Relaxed structures: CsRbLa2O4

In CsRbLa2O4, every Rb atom was replaced by Na or K. Each began in the structure of CsRbLa2O4, and the atoms and the lattice relaxed within its symmetry.

CsRbLa2O4 (P-6m2), relaxed in MS-PBEl (VASP):
{"group": "P-6m2", "cell": {"a": 3.768, "c": 13.604}, "sites": [["Cs", "1e", "2/3", "1/3", 0], ["La", "2h", "1/3", "2/3", 0.2562], ["O", "2g", 0, 0, 0.1693], ["O", "2i", "2/3", "1/3", 0.3433], ["Rb", "1b", 0, 0, 0.5]]}

CsRbLa2O4 (P-6m2), relaxed in vdW-DF-cx (SIESTA):
{"group": "P-6m2", "cell": {"a": 3.738, "c": 13.264}, "sites": [["Cs", "1e", "2/3", "1/3", 0], ["La", "2h", "1/3", "2/3", 0.2559], ["O", "2g", 0, 0, 0.1663], ["O", "2i", "2/3", "1/3", 0.3457], ["Rb", "1b", 0, 0, 0.5]]}

CsNaLa2O4 (P-6m2), relaxed in PBEsol (VASP):
{"group": "P-6m2", "cell": {"a": 3.683, "c": 12.541}, "sites": [["Cs", "1e", "2/3", "1/3", 0], ["La", "2h", "1/3", "2/3", 0.2728], ["Na", "1b", 0, 0, 0.5], ["O", "2g", 0, 0, 0.1782], ["O", "2i", "2/3", "1/3", 0.3671]]}

CsNaLa2O4 (P-6m2), relaxed in MS-PBEl (VASP):
{"group": "P-6m2", "cell": {"a": 3.724, "c": 12.803}, "sites": [["Cs", "1e", "2/3", "1/3", 0], ["La", "2h", "1/3", "2/3", 0.2736], ["Na", "1b", 0, 0, 0.5], ["O", "2g", 0, 0, 0.18], ["O", "2i", "2/3", "1/3", 0.367]]}

CsNaLa2O4 (P-6m2), relaxed in vdW-DF-cx (SIESTA):
{"group": "P-6m2", "cell": {"a": 3.701, "c": 12.566}, "sites": [["Cs", "1e", "2/3", "1/3", 0], ["La", "2h", "1/3", "2/3", 0.2717], ["Na", "1b", 0, 0, 0.5], ["O", "2g", 0, 0, 0.1758], ["O", "2i", "2/3", "1/3", 0.3674]]}

CsKLa2O4 (P-6m2), relaxed in PBEsol (VASP):
{"group": "P-6m2", "cell": {"a": 3.709, "c": 13.018}, "sites": [["Cs", "1e", "2/3", "1/3", 0], ["K", "1b", 0, 0, 0.5], ["La", "2h", "1/3", "2/3", 0.2617], ["O", "2g", 0, 0, 0.1715], ["O", "2i", "2/3", "1/3", 0.3523]]}

CsKLa2O4 (P-6m2), relaxed in MS-PBEl (VASP):
{"group": "P-6m2", "cell": {"a": 3.754, "c": 13.344}, "sites": [["Cs", "1e", "2/3", "1/3", 0], ["K", "1b", 0, 0, 0.5], ["La", "2h", "1/3", "2/3", 0.2616], ["O", "2g", 0, 0, 0.1726], ["O", "2i", "2/3", "1/3", 0.3508]]}

CsKLa2O4 (P-6m2), relaxed in vdW-DF-cx (SIESTA):
{"group": "P-6m2", "cell": {"a": 3.725, "c": 13.01}, "sites": [["Cs", "1e", "2/3", "1/3", 0], ["K", "1b", 0, 0, 0.5], ["La", "2h", "1/3", "2/3", 0.2614], ["O", "2g", 0, 0, 0.1697], ["O", "2i", "2/3", "1/3", 0.3534]]}
